Relaxed structures: Ni2Se

In Ni2Se, every Se atom was replaced by S or Te. Each began in the structure of Ni2Se, and the atoms and the lattice relaxed within its symmetry.

Ni2Se (Cmcm), relaxed in LDA (CP2K):
{"group": "Cmcm", "cell": {"a": 3.465, "b": 14.092, "c": 3.52}, "sites": [["Ni", "4c", 0, 0.061, 0.75], ["Ni", "4c", 0, 0.4387, 0.75], ["Se", "4c", 0, 0.1664, 0.25]]}

Ni2Te (Cmcm), relaxed in LDA (CP2K):
{"group": "Cmcm", "cell": {"a": 3.527, "b": 15.674, "c": 3.563}, "sites": [["Ni", "4c", 0, 0.0526, 0.75], ["Ni", "4c", 0, 0.4465, 0.75], ["Te", "4c", 0, 0.1645, 0.25]]}

Ni2S (Cmcm), held on the lattice of Ni2Se, relaxed in r2SCAN+rVV10 (our DFT code):
{"group": "Cmcm", "cell": {"a": 3.525, "b": 14.481, "c": 3.581}, "sites": [["Ni", "4c", 0, 0.0624, 0.75], ["Ni", "4c", 0, 0.4382, 0.75], ["S", "4c", 0, 0.1472, 0.25]]}

Ni2S (Cmcm), held on the lattice of Ni2Se, relaxed in rVV10 (our DFT code):
{"group": "Cmcm", "cell": {"a": 3.599, "b": 14.624, "c": 3.652}, "sites": [["Ni", "4c", 0, 0.0637, 0.75], ["Ni", "4c", 0, 0.4368, 0.75], ["S", "4c", 0, 0.1488, 0.25]]}
